Relaxed structures from a DFT study of Gd on B's site in BN (P63/mmc)

They can include metastable forms and reference structures, such as a clean host or a free molecule. Learned potentials proposed many of the starting structures, and made any amorphous part.

A periodic cell (B47GdN48), relaxed in r2SCAN+rVV10:
96
Lattice="3.7508 -6.4965 6.5286 -7.5016 0 6.5286 -5.001 -8.662 0" pbc="T T T"
B -1.257 -5.056 1.675
N -1.25 -3.61 1.671
B -2.505 -2.886 1.736
B -0.002 -2.88 1.661
N -2.503 -5.784 1.782
N -3.749 -3.574 1.784
N -2.53 -1.464 1.77
N 0.006 -1.437 1.763
B -3.694 -9.417 1.881
N -6.383 -8.007 1.918
B -2.444 -7.251 1.894
N -5.01 -5.629 1.925
B -3.757 -5.01 1.868
B -1.291 -0.739 1.854
N -3.605 -8.026 2.013
N -2.497 -11.553 4.747
N 1.254 -5.054 4.733
B -3.757 -12.268 4.775
N -4.997 -11.552 4.885
B -7.498 -10.107 4.929
B -5 -10.105 4.924
B -2.502 -10.101 4.865
N -8.753 -9.383 4.889
N -6.25 -9.385 4.946
N -3.748 -9.389 4.934
N -1.25 -9.385 4.885
B -8.746 -7.943 4.856
B -6.247 -7.939 4.928
B -3.755 -7.939 4.933
B -1.255 -7.938 4.916
N -7.506 -7.218 4.92
N 0.002 -7.218 4.877
B -7.501 -5.776 4.907
B -5.003 -5.779 4.934
B -2.502 -5.775 4.944
B -0.004 -5.777 4.851
N -6.256 -5.051 4.937
N -1.246 -5.054 4.918
B -6.252 -3.611 4.903
B -3.75 -3.611 4.938
B -1.25 -3.61 4.916
N -5.003 -2.885 4.914
N -2.499 -2.888 4.942
B -4.995 -1.447 4.85
N -5.001 -7.218 4.966
N -2.5 -7.218 4.951
N -3.751 -5.053 4.953
Gd -1.197 -13.741 7.066
B -3.76 -5.056 8.043
N -6.249 -12.273 8.108
B -7.493 -11.554 8.088
N -7.484 -10.116 8.126
N -4.999 -10.107 8.132
B -6.241 -9.387 8.114
N -6.237 -7.943 8.105
N -3.761 -7.924 8.095
B -5.003 -7.21 8.068
B -2.51 -7.215 8.101
N -7.503 -5.775 8.141
N -5.012 -5.769 8.058
N -2.519 -5.774 8.069
B -1.274 -5.053 8.129
B -6.262 -5.048 8.089
N -6.252 -3.608 8.121
N -3.741 -3.62 8.068
B -4.988 -2.907 8.138
B -4.993 -11.552 8.159
B -8.726 -9.398 8.232
B -3.763 -9.361 8.162
N -1.267 -7.931 8.173
B -7.476 -7.22 8.168
B -0.018 -7.22 8.241
N -0.054 -5.777 8.249
N -3.752 -12.271 8.264
N -9.96 -10.151 8.272
N -2.526 -10.057 8.277
B -1.259 -9.368 8.257
N -8.692 -7.954 8.291
B -3.798 -13.736 8.353
B -2.506 -11.497 8.366
N -8.751 -13.715 11.021
B -7.483 -14.447 11.092
B -8.754 -12.25 11.103
B -5.02 -5.784 11.096
N -5 -7.215 11.25
N -6.256 -13.715 11.268
B -6.245 -12.267 11.291
N -7.504 -11.551 11.258
B -3.751 -7.949 11.283
N -2.501 -7.215 11.257
N -5.005 -11.548 11.392
B -7.505 -10.1 11.365
B -5.004 -10.104 11.393
N -6.254 -9.382 11.39
N -3.754 -9.381 11.388
B -6.257 -7.94 11.359

A periodic cell (B47GdN48, charge +2, atomic moments summing to 1.5 μB), relaxed in r2SCAN+rVV10:
96
Lattice="3.7508 -6.4965 6.5286 -7.5016 0 6.5286 -5.001 -8.662 0" pbc="T T T"
B -3.731 -5.022 1.308
N -3.64 -8.009 1.399
N -2.496 -5.773 1.404
N -0.001 -1.459 1.4
B -1.262 -0.756 1.359
B -1.242 -5.051 1.546
N -1.253 -3.612 1.537
B -2.497 -2.89 1.476
B 0.001 -2.902 1.532
Gd -4.962 -7.15 2.979
N -2.504 -11.544 4.849
N 1.247 -5.051 4.847
B -3.752 -12.271 4.866
N -5.004 -11.546 4.924
B -2.497 -10.107 4.919
N -8.748 -9.384 4.895
N -1.254 -9.382 4.874
B -8.754 -7.945 4.917
B -1.246 -7.945 4.926
N -0.007 -7.219 4.86
B -0.001 -5.775 4.878
N -1.256 -5.054 4.935
B -6.251 -3.603 4.938
B -1.253 -3.609 4.927
N -5 -2.891 4.907
N -2.503 -2.888 4.926
B -5.002 -1.444 4.857
B -7.509 -10.109 4.959
B -7.511 -5.769 5.034
B -3.754 -3.602 4.967
B -5.004 -10.118 5.053
N -6.25 -9.378 5.093
N -3.756 -9.375 5.072
N -7.49 -7.22 5.061
N -2.513 -7.221 5.075
B -2.491 -5.769 5.065
N -6.244 -5.06 5.087
N -3.758 -5.06 5.101
B -6.279 -7.957 5.314
B -3.726 -7.959 5.322
B -5.004 -5.743 5.345
N -5.003 -7.219 5.435
B -3.801 -13.704 7.915
N -1.261 -12.152 7.875
B -2.538 -11.509 7.882
N 0 -10.088 7.949
B -11.235 -9.438 7.884
B -9.95 -7.215 7.883
N -2.6 -14.487 7.986
N -3.768 -12.261 7.965
N -9.988 -10.13 8.027
N -2.517 -10.081 8.028
B -1.257 -9.372 8.029
N -8.727 -7.947 8.041
N 1.238 -7.949 7.972
B -0.013 -7.22 8.035
N -0.029 -5.775 8.024
B -5.02 -11.542 8.116
B -8.741 -9.396 8.087
N -1.256 -7.938 8.111
B -1.271 -5.049 8.146
N -6.259 -12.272 8.168
B -7.507 -11.552 8.198
N -7.503 -10.109 8.185
N -5.007 -10.104 8.197
B -6.256 -9.385 8.232
B -3.765 -9.373 8.182
B -7.489 -7.216 8.187
B -2.504 -7.216 8.21
N -7.505 -5.776 8.185
N -2.51 -5.777 8.221
B -6.256 -5.052 8.235
N -6.255 -3.613 8.165
N -3.753 -3.616 8.219
B -4.998 -2.906 8.15
N -6.25 -7.942 8.261
N -3.755 -7.936 8.255
B -5.003 -7.215 8.293
N -5.009 -5.774 8.279
B -3.756 -5.054 8.261
B -7.503 -14.436 11.338
N -8.751 -13.714 11.322
B -8.751 -12.273 11.34
N -7.499 -11.55 11.343
N -6.25 -9.386 11.346
B -3.75 -7.942 11.349
B -4.999 -5.774 11.346
N -6.243 -13.716 11.371
B -6.249 -12.272 11.365
N -4.994 -11.553 11.415
B -7.499 -10.106 11.353
B -4.999 -10.106 11.375
N -3.746 -9.39 11.379
B -6.252 -7.942 11.355
N -5.001 -7.219 11.351
N -2.498 -7.22 11.35

A periodic cell (B47GdN48, charge -2, atomic moments summing to 1.1 μB), relaxed in r2SCAN+rVV10:
96
Lattice="3.7508 -6.4965 6.5286 -7.5016 0 6.5286 -5.001 -8.662 0" pbc="T T T"
Gd -4.552 -7.477 0.304
B -3.785 -5.029 1.75
N -1.258 -3.605 1.747
B -0.006 -2.869 1.743
B -1.287 -0.705 1.742
N -2.512 -5.783 1.848
B -1.271 -5.056 1.753
N -3.761 -3.579 1.841
B -2.516 -2.881 1.824
N -2.53 -1.454 1.819
N 0.001 -1.432 1.835
B -3.706 -9.386 2.024
B -2.483 -7.258 2.035
N -3.635 -8.014 2.29
B -3.762 -12.266 4.827
N -2.518 -11.544 4.801
B -8.757 -7.929 4.841
N 1.232 -5.043 4.778
N -5.015 -11.544 4.915
B -7.51 -10.099 4.925
B -2.508 -10.114 4.913
N -8.761 -9.377 4.875
N -1.254 -9.385 4.921
B -6.251 -7.934 4.943
B -3.754 -7.943 4.943
N -7.504 -7.213 4.91
N -0.004 -7.215 4.901
B -7.501 -5.771 4.894
B 0 -5.766 4.878
N -6.252 -5.052 4.932
N -1.258 -5.048 4.939
B -6.255 -3.611 4.907
B -3.759 -3.607 4.949
B -1.258 -3.605 4.936
N -5.009 -2.883 4.934
B -5.015 -1.438 4.861
B -5.008 -10.102 4.955
N -6.26 -9.378 4.953
N -3.758 -9.389 4.995
B -1.251 -7.942 4.956
N -5.004 -7.216 4.985
N -2.501 -7.215 5.001
B -5.004 -5.779 4.954
B -2.504 -5.775 4.971
N -3.756 -5.05 4.962
N -2.511 -2.882 4.951
N -2.591 -14.499 8.012
N -1.243 -12.154 7.999
N -2.519 -5.769 8.02
B -3.765 -5.051 8.048
B -3.757 -13.74 8.077
N -6.255 -12.269 8.078
N -3.754 -12.27 8.054
B -4.991 -11.554 8.094
B -7.5 -11.55 8.096
B -2.484 -11.529 8.093
N -7.494 -10.108 8.139
N -5.005 -10.102 8.13
B -6.248 -9.382 8.132
N -6.251 -7.937 8.133
N -3.763 -7.925 8.13
B -5.008 -7.21 8.108
B -2.512 -7.208 8.115
N -5.017 -5.77 8.074
B -1.268 -5.052 8.083
N -3.749 -3.613 8.064
N -2.522 -10.074 8.229
B -3.759 -9.368 8.166
N -1.27 -7.925 8.209
B -7.497 -7.218 8.215
B -0.016 -7.211 8.245
N -7.509 -5.771 8.212
N -0.039 -5.772 8.173
B -6.265 -5.045 8.152
N -6.258 -3.606 8.189
B -4.995 -2.897 8.182
N -9.974 -10.138 8.322
B -8.739 -9.392 8.276
B -1.265 -9.368 8.272
N -8.716 -7.949 8.339
B -7.499 -14.438 10.959
N -8.759 -13.711 10.953
N -6.249 -13.703 11.242
B -8.755 -12.281 11.248
N -7.488 -11.533 11.232
N -5.008 -7.236 11.236
B -4.995 -5.765 11.245
B -6.247 -12.258 11.273
B -3.761 -7.95 11.289
N -2.512 -7.223 11.261
N -4.997 -11.545 11.377
B -7.502 -10.107 11.358
B -5.004 -10.104 11.386
N -6.251 -9.382 11.389
N -3.752 -9.388 11.395
B -6.251 -7.938 11.357

A periodic cell (B47GdN48, charge -4), relaxed in r2SCAN+rVV10:
96
Lattice="3.7508 -6.4965 6.5286 -7.5016 0 6.5286 -5.001 -8.662 0" pbc="T T T"
Gd -4.439 -7.546 0.341
N -4.976 -5.682 1.528
N -6.314 -8.006 1.559
B -1.283 -5.052 1.828
B -3.781 -5.028 1.795
N -3.765 -3.572 1.839
N -1.267 -3.602 1.801
B -2.522 -2.875 1.842
B -0.017 -2.863 1.822
N -2.54 -1.451 1.834
B -1.285 -0.709 1.804
N -2.513 -5.76 1.931
N -0.018 -1.446 1.931
B -3.736 -9.331 1.953
B -2.54 -7.26 1.957
N -3.6 -8.033 2.639
B -3.743 -7.947 4.21
N -5.026 -7.204 4.673
B -2.527 -10.106 4.83
N -3.764 -9.394 4.768
N -1.261 -9.379 4.84
B -6.244 -7.921 4.806
B -1.269 -7.926 4.838
N -2.495 -7.202 4.756
B -5.007 -5.795 4.813
B -3.755 -12.268 4.914
N -2.513 -11.55 4.883
B -7.505 -10.094 4.919
B -4.993 -10.093 4.861
N -8.763 -9.376 4.893
N -6.262 -9.374 4.874
B -8.767 -7.926 4.865
N -7.517 -7.209 4.91
N -0.001 -7.216 4.909
B -7.507 -5.771 4.903
B -2.499 -5.788 4.858
B 0.008 -5.766 4.925
N -6.26 -5.051 4.929
N -3.758 -5.049 4.877
N 1.244 -5.047 4.898
B -6.256 -3.615 4.933
B -3.757 -3.614 4.941
B -5.018 -1.436 4.893
N -5.011 -11.545 4.96
N -1.25 -5.046 4.962
B -1.251 -3.607 4.971
N -5.011 -2.883 4.957
N -2.51 -2.88 4.968
N -2.519 -5.766 8.023
B -3.729 -13.752 8.111
N -6.249 -12.271 8.094
N -3.741 -12.278 8.083
B -7.497 -11.55 8.111
B -4.977 -11.562 8.101
B -2.458 -11.547 8.112
N -7.491 -10.111 8.144
N -5 -10.108 8.125
B -6.247 -9.385 8.128
B -3.754 -9.372 8.146
N -6.253 -7.939 8.14
N -3.767 -7.927 8.117
B -5.013 -7.207 8.113
B -2.519 -7.207 8.097
N -5.018 -5.766 8.098
B -1.261 -5.055 8.091
B -3.766 -5.046 8.067
N -3.751 -3.608 8.094
N -2.518 -10.079 8.215
N -1.277 -7.924 8.19
B -7.513 -7.221 8.224
B -0.021 -7.213 8.246
N -0.032 -5.774 8.185
B -6.273 -5.041 8.2
N -6.261 -3.602 8.242
B -5.002 -2.877 8.205
N -9.982 -10.122 8.283
B -8.747 -9.387 8.258
B -1.266 -9.367 8.255
N -8.73 -7.947 8.292
N -7.513 -5.769 8.266
B -7.513 -14.434 10.992
N -8.759 -13.712 11.013
N -6.263 -13.704 11.251
B -6.257 -12.257 11.311
N -7.493 -11.533 11.28
B -3.761 -7.948 11.332
N -5.003 -7.238 11.313
N -2.51 -7.218 11.264
B -8.751 -12.296 11.379
N -5.005 -11.543 11.413
B -7.514 -10.103 11.352
B -5.011 -10.102 11.422
N -6.254 -9.382 11.405
N -3.754 -9.389 11.436
B -6.251 -7.936 11.393
B -4.973 -5.763 11.408

A periodic cell (B47GdN48, charge -3, atomic moments summing to 0.6 μB), relaxed in r2SCAN+rVV10:
96
Lattice="3.7508 -6.4965 6.5286 -7.5016 0 6.5286 -5.001 -8.662 0" pbc="T T T"
Gd -4.476 -7.54 0.407
N -6.321 -7.996 1.617
B -1.285 -5.056 1.8
B -3.777 -5.025 1.755
N -3.762 -3.572 1.813
N -1.264 -3.601 1.774
B -2.52 -2.874 1.826
B -0.015 -2.863 1.786
N -2.537 -1.45 1.834
B -1.289 -0.703 1.825
N -2.519 -5.771 1.896
N -0.007 -1.434 1.909
B -2.535 -7.278 1.961
B -3.715 -9.364 2.061
N -3.606 -8.037 2.67
B -3.745 -7.944 4.253
N -5.023 -7.204 4.703
N -2.509 -11.553 4.835
B -2.527 -10.101 4.84
N -3.761 -9.395 4.796
B -6.241 -7.923 4.823
N -2.495 -7.203 4.784
B -5.007 -5.794 4.825
B -3.76 -12.273 4.885
B -7.499 -10.097 4.922
B -4.992 -10.095 4.879
N -8.759 -9.378 4.895
N -6.258 -9.376 4.885
N -1.261 -9.38 4.854
B -8.758 -7.931 4.865
B -1.27 -7.922 4.86
N -7.514 -7.21 4.913
N -0.001 -7.216 4.928
B -7.506 -5.772 4.9
B -2.5 -5.788 4.869
B 0.003 -5.767 4.923
N -6.261 -5.05 4.919
N -3.757 -5.05 4.876
N 1.24 -5.047 4.875
B -6.255 -3.614 4.917
B -3.754 -3.615 4.932
N -5.009 -2.884 4.939
B -5.008 -1.44 4.882
N -5.008 -11.547 4.953
N -1.251 -5.046 4.962
B -1.251 -3.608 4.967
N -2.506 -2.882 4.963
N -1.228 -12.167 8.001
N -2.522 -5.767 8.042
B -3.739 -13.744 8.134
N -6.251 -12.271 8.092
N -3.744 -12.273 8.075
B -7.497 -11.551 8.102
B -4.982 -11.557 8.094
B -2.467 -11.539 8.085
N -5 -10.105 8.114
B -6.245 -9.384 8.127
B -3.755 -9.369 8.133
N -6.251 -7.939 8.14
N -3.767 -7.925 8.111
B -5.014 -7.207 8.104
B -2.518 -7.208 8.094
N -5.02 -5.764 8.089
B -1.264 -5.054 8.098
B -3.769 -5.047 8.06
N -3.753 -3.607 8.083
N -7.488 -10.113 8.151
N -2.518 -10.076 8.192
B -1.264 -9.367 8.238
N -1.275 -7.923 8.187
B -7.51 -7.224 8.231
B -0.02 -7.212 8.248
N -7.515 -5.77 8.248
N -0.035 -5.772 8.193
B -6.275 -5.043 8.18
N -6.262 -3.6 8.215
B -5.003 -2.88 8.19
N -9.978 -10.124 8.315
B -8.736 -9.388 8.284
N -8.722 -7.954 8.329
B -7.501 -14.431 11.033
N -8.754 -13.711 11.042
B -8.763 -12.268 11.241
N -6.256 -13.705 11.259
B -6.254 -12.26 11.308
N -7.501 -11.541 11.282
B -3.763 -7.949 11.327
N -5.005 -7.236 11.325
N -2.508 -7.218 11.281
N -5.008 -11.544 11.409
B -7.518 -10.097 11.372
B -5.012 -10.103 11.421
N -6.259 -9.385 11.418
N -3.756 -9.388 11.422
B -6.254 -7.935 11.406
B -4.984 -5.762 11.409

A periodic cell (B47GdN48, charge -1, atomic moments summing to 0.6 μB), relaxed in r2SCAN+rVV10:
96
Lattice="3.7508 -6.4965 6.5286 -7.5016 0 6.5286 -5.001 -8.662 0" pbc="T T T"
B -1.265 -5.061 1.694
N -1.258 -3.612 1.675
B -2.507 -2.877 1.736
B -0.007 -2.88 1.658
N -2.525 -1.455 1.746
N 0.003 -1.441 1.748
N -6.351 -7.987 1.842
N -2.512 -5.783 1.815
N -3.751 -3.57 1.791
B -1.285 -0.714 1.802
B -3.702 -9.412 1.887
B -2.46 -7.259 1.928
N -5.021 -5.629 1.916
B -3.773 -5.009 1.884
N -3.617 -8.032 2.068
B -3.766 -12.278 4.784
N -2.499 -11.556 4.764
B -8.744 -7.94 4.835
B -0.003 -5.769 4.843
N 1.227 -5.044 4.755
B -5.003 -1.441 4.838
N -5.006 -11.545 4.873
B -7.5 -10.103 4.911
B -5.002 -10.104 4.913
B -2.502 -10.109 4.873
N -8.755 -9.38 4.871
N -6.252 -9.382 4.929
N -3.749 -9.388 4.939
N -1.251 -9.387 4.888
B -6.246 -7.937 4.911
B -3.752 -7.939 4.926
B -1.249 -7.937 4.919
N -7.503 -7.217 4.907
N -0.002 -7.219 4.88
B -7.499 -5.775 4.898
B -5.001 -5.779 4.927
B -2.503 -5.773 4.936
N -6.253 -5.053 4.929
N -3.753 -5.049 4.942
N -1.256 -5.048 4.902
B -6.253 -3.612 4.892
B -3.753 -3.608 4.928
B -1.254 -3.607 4.902
N -5.005 -2.883 4.904
N -2.504 -2.883 4.927
N -5 -7.218 4.955
N -2.499 -7.217 4.951
Gd -1.088 -13.726 7.023
N -6.255 -12.272 8.093
B -7.5 -11.558 8.075
B -4.996 -11.552 8.141
N -7.489 -10.118 8.113
N -5.006 -10.104 8.124
B -6.248 -9.385 8.107
N -6.245 -7.941 8.103
N -3.765 -7.924 8.094
B -5.008 -7.209 8.08
B -2.512 -7.215 8.097
N -5.017 -5.77 8.059
N -2.516 -5.776 8.063
B -3.763 -5.062 8.05
B -1.268 -5.054 8.114
B -6.266 -5.05 8.11
N -6.257 -3.61 8.123
N -3.748 -3.625 8.054
B -4.993 -2.908 8.126
N -3.757 -12.266 8.229
N -9.969 -10.151 8.248
B -8.734 -9.402 8.222
B -3.767 -9.36 8.154
N -1.266 -7.929 8.162
B -7.487 -7.223 8.175
B -0.015 -7.215 8.218
N -7.509 -5.778 8.156
N -0.043 -5.774 8.215
B -3.773 -13.738 8.292
B -2.51 -11.499 8.341
N -2.53 -10.055 8.261
B -1.262 -9.365 8.253
N -8.704 -7.958 8.289
N -8.743 -13.709 11.02
B -7.49 -14.436 11.084
B -8.749 -12.263 11.114
N -6.249 -13.713 11.252
B -6.243 -12.266 11.283
N -7.499 -11.549 11.255
B -3.766 -7.951 11.277
B -6.251 -7.944 11.348
N -5.007 -7.246 11.257
N -2.505 -7.215 11.253
N -5.001 -11.551 11.391
B -7.503 -10.102 11.361
B -5.003 -10.108 11.386
N -6.254 -9.392 11.382
N -3.752 -9.389 11.374
B -5 -5.776 11.353

A periodic cell (B47GdN48, charge +1, atomic moments summing to 0.8 μB), relaxed in r2SCAN+rVV10:
96
Lattice="3.7508 -6.4965 6.5286 -7.5016 0 6.5286 -5.001 -8.662 0" pbc="T T T"
B -3.735 -5.038 1.331
N -3.633 -7.999 1.404
B -1.264 -0.731 1.363
N -2.498 -5.786 1.464
B -2.499 -2.888 1.495
N 0.007 -1.432 1.474
B -1.25 -5.053 1.575
N -1.25 -3.608 1.56
B 0.001 -2.881 1.569
Gd -4.979 -7.227 2.844
N 1.247 -5.05 4.845
B -3.751 -12.271 4.865
N -5.004 -11.545 4.917
N -2.504 -11.544 4.85
B -7.51 -10.107 4.949
B -2.496 -10.108 4.917
N -8.749 -9.383 4.894
N -1.252 -9.382 4.882
B -8.758 -7.943 4.922
B -1.245 -7.944 4.93
N -0.004 -7.218 4.865
B 0 -5.774 4.876
N -1.255 -5.053 4.927
B -6.252 -3.603 4.938
B -1.253 -3.608 4.919
N -5 -2.89 4.904
N -2.502 -2.887 4.918
B -5.004 -1.441 4.865
B -5.002 -10.115 5.035
B -7.51 -5.77 5.024
B -2.492 -5.77 5.048
B -3.754 -3.603 4.957
N -6.25 -9.378 5.069
N -3.754 -9.377 5.059
N -7.495 -7.219 5.053
N -2.506 -7.22 5.074
N -6.247 -5.057 5.068
N -3.756 -5.058 5.076
B -6.276 -7.952 5.266
B -3.727 -7.955 5.277
B -5.003 -5.75 5.276
N -5.001 -7.22 5.368
N -1.282 -12.131 7.841
N -2.631 -14.47 7.894
B -3.819 -13.713 7.912
B -2.549 -11.504 7.892
B -11.198 -9.405 7.949
N -3.781 -12.261 7.976
N -9.966 -10.143 8.032
N -2.523 -10.075 8.046
N -0.001 -10.094 7.973
B -1.257 -9.377 8.042
N 1.235 -7.95 7.974
B -9.947 -7.255 7.956
B -0.014 -7.221 8.034
N -0.05 -5.778 8.024
B -5.023 -11.543 8.126
B -8.731 -9.398 8.096
N -8.696 -7.954 8.055
N -1.258 -7.942 8.113
B -1.281 -5.053 8.146
B -4.991 -2.905 8.144
N -6.262 -12.275 8.174
B -7.505 -11.555 8.2
N -7.49 -10.116 8.192
N -5.005 -10.104 8.202
B -6.252 -9.385 8.232
B -3.767 -9.37 8.187
B -7.479 -7.219 8.181
B -2.503 -7.219 8.206
N -7.503 -5.773 8.192
N -2.517 -5.781 8.217
B -6.259 -5.047 8.23
N -6.255 -3.607 8.171
N -3.748 -3.623 8.211
N -6.238 -7.941 8.253
N -3.754 -7.933 8.25
B -5 -7.212 8.282
N -5.011 -5.772 8.266
B -3.758 -5.057 8.251
N -8.751 -13.713 11.332
B -7.504 -14.435 11.362
N -6.245 -13.715 11.376
B -8.751 -12.274 11.352
B -6.251 -12.273 11.377
N -4.996 -11.551 11.422
N -7.499 -11.549 11.352
B -7.499 -10.107 11.363
B -5 -10.105 11.387
N -6.25 -9.385 11.357
N -3.747 -9.387 11.391
B -6.25 -7.941 11.364
B -3.75 -7.939 11.363
N -5.001 -7.218 11.357
N -2.498 -7.219 11.359
B -4.998 -5.772 11.359

A periodic cell (B47GdN48, charge +2, atomic moments summing to 1.5 μB), relaxed in r2SCAN+rVV10:
96
Lattice="3.7508 -6.4965 6.5286 -7.5016 0 6.5286 -5.001 -8.662 0" pbc="T T T"
B -1.274 -0.758 1.208
N -3.616 -8 1.295
N 0.009 -1.435 1.357
N -2.481 -5.766 1.5
B -2.492 -2.895 1.505
B 0.014 -2.889 1.529
B -3.728 -5.043 1.562
B -1.228 -5.042 1.585
N -3.743 -3.607 1.568
N -1.239 -3.599 1.563
N -4.994 -5.705 1.796
Gd -5.022 -7.691 2.976
N 1.233 -5.036 4.838
B -3.764 -12.258 4.88
N -5.016 -11.53 4.944
N -2.518 -11.529 4.872
B -2.506 -10.094 4.947
N -8.761 -9.368 4.899
N -1.267 -9.368 4.91
B -8.771 -7.928 4.936
N -0.02 -7.205 4.863
B -0.015 -5.76 4.875
N -1.268 -5.037 4.936
B -6.266 -3.59 4.94
B -1.267 -3.595 4.936
N -5.013 -2.875 4.904
N -2.513 -2.868 4.932
B -5.016 -1.43 4.854
B -7.524 -10.093 4.96
B -1.258 -7.929 4.955
B -7.523 -5.75 5.047
B -3.766 -3.588 4.972
B -5.016 -10.106 5.078
N -6.26 -9.353 5.081
N -3.771 -9.352 5.075
N -7.509 -7.204 5.092
N -2.519 -7.203 5.113
B -2.508 -5.749 5.072
N -6.263 -5.039 5.088
N -3.765 -5.036 5.108
B -6.299 -7.929 5.347
B -5.016 -5.726 5.27
B -3.733 -7.929 5.35
N -5.016 -7.199 5.402
N -2.61 -14.492 7.774
B -11.205 -9.427 7.779
B -3.795 -13.699 7.866
N 1.236 -7.957 7.903
B -9.937 -7.2 7.909
N -3.753 -12.267 8.028
N -9.969 -10.123 7.973
B -0.01 -7.219 8.001
N -0.023 -5.776 7.991
B -5.004 -11.542 8.142
B -2.512 -11.536 8.112
B -8.723 -9.384 8.066
B -1.245 -9.379 8.144
N -8.712 -7.938 8.054
N -1.247 -7.941 8.137
B -1.26 -5.046 8.136
B -4.983 -2.898 8.127
N -6.247 -12.268 8.162
B -7.493 -11.546 8.189
N -7.488 -10.102 8.177
N -4.993 -10.102 8.224
N -2.499 -10.099 8.169
B -6.242 -9.38 8.239
B -3.75 -9.377 8.233
B -7.477 -7.207 8.195
B -2.494 -7.213 8.219
N -7.489 -5.766 8.195
N -2.499 -5.774 8.219
B -6.241 -5.043 8.231
N -6.243 -3.599 8.16
N -3.739 -3.608 8.209
N -6.237 -7.935 8.257
N -3.743 -7.935 8.258
B -4.99 -7.209 8.289
N -4.995 -5.767 8.274
B -3.743 -5.048 8.252
B -7.517 -14.421 11.342
N -8.765 -13.7 11.324
B -3.765 -7.929 11.338
N -5.016 -7.206 11.339
N -2.512 -7.206 11.346
B -5.013 -5.759 11.339
N -6.259 -13.702 11.384
B -8.765 -12.26 11.358
B -6.265 -12.257 11.389
N -7.515 -11.536 11.371
N -5.011 -11.538 11.436
B -7.513 -10.095 11.383
B -5.015 -10.093 11.388
N -6.265 -9.372 11.361
N -3.762 -9.374 11.383
B -6.267 -7.929 11.353

A periodic cell (B47GdN48, charge +1, atomic moments summing to 0.7 μB), relaxed in r2SCAN+rVV10:
96
Lattice="3.7508 -6.4965 6.5286 -7.5016 0 6.5286 -5.001 -8.662 0" pbc="T T T"
N -6.344 -7.972 1.667
B -1.283 -5.064 1.688
N -1.275 -3.618 1.686
B -0.018 -2.902 1.678
N -2.513 -1.436 1.733
N -2.548 -5.791 1.798
N -3.762 -3.563 1.85
B -2.511 -2.877 1.75
N -0.005 -1.46 1.777
B -1.253 -0.741 1.784
B -3.718 -9.433 1.852
B -2.48 -7.261 1.925
N -3.663 -8.039 1.953
N -5.054 -5.624 2.004
B -3.783 -5.001 1.962
N -2.532 -11.568 4.713
N 1.22 -5.07 4.727
B -3.794 -12.285 4.756
B -5.03 -1.465 4.845
N -5.03 -11.568 4.882
B -7.53 -10.124 4.932
B -5.032 -10.121 4.921
B -2.536 -10.115 4.854
N -8.786 -9.4 4.883
N -6.282 -9.4 4.938
N -3.78 -9.404 4.933
N -1.283 -9.402 4.891
B -8.779 -7.963 4.852
B -6.28 -7.955 4.95
B -1.285 -7.954 4.927
N -7.54 -7.236 4.916
N -0.03 -7.233 4.89
B -7.534 -5.792 4.918
B -0.038 -5.793 4.856
N -1.279 -5.069 4.927
B -6.285 -3.626 4.923
B -1.283 -3.626 4.923
N -5.036 -2.9 4.93
B -3.786 -7.955 4.953
N -5.034 -7.235 4.983
N -2.531 -7.234 4.963
B -5.035 -5.794 4.965
B -2.534 -5.791 4.965
N -6.289 -5.068 4.96
N -3.783 -5.068 4.977
B -3.783 -3.626 4.96
N -2.532 -2.903 4.952
Gd -0.967 -13.51 6.936
B -3.77 -5.054 8.041
N -6.265 -12.261 8.11
B -7.514 -11.546 8.087
N -7.506 -10.109 8.136
N -5.016 -10.089 8.149
B -6.263 -9.377 8.126
N -6.26 -7.936 8.117
N -3.769 -7.912 8.094
B -5.02 -7.205 8.071
B -2.515 -7.203 8.099
N -5.026 -5.767 8.058
N -2.516 -5.764 8.066
B -6.281 -5.054 8.092
B -1.272 -5.037 8.111
N -6.271 -3.617 8.124
N -3.758 -3.619 8.068
B -5.008 -2.912 8.131
B -5.023 -11.528 8.186
B -8.749 -9.399 8.244
B -3.779 -9.345 8.172
N -1.261 -7.913 8.176
B -7.504 -7.222 8.196
B -0.012 -7.201 8.208
N -7.531 -5.778 8.153
N -0.025 -5.755 8.202
B -3.789 -13.679 8.297
N -3.775 -12.239 8.312
N -9.985 -10.152 8.255
N -2.536 -10.038 8.301
B -1.268 -9.349 8.293
N -8.727 -7.957 8.336
B -2.536 -11.468 8.422
B -7.518 -14.473 11.043
N -8.787 -13.733 10.974
B -8.795 -12.263 11.04
B -5.058 -5.804 11.087
N -5.035 -7.233 11.242
N -2.536 -7.235 11.229
N -6.296 -13.734 11.262
B -6.276 -12.282 11.277
N -7.543 -11.573 11.258
B -3.788 -7.967 11.272
N -5.04 -11.566 11.396
B -7.54 -10.113 11.37
B -5.038 -10.121 11.401
N -6.288 -9.401 11.402
N -3.788 -9.398 11.399
B -6.291 -7.958 11.364
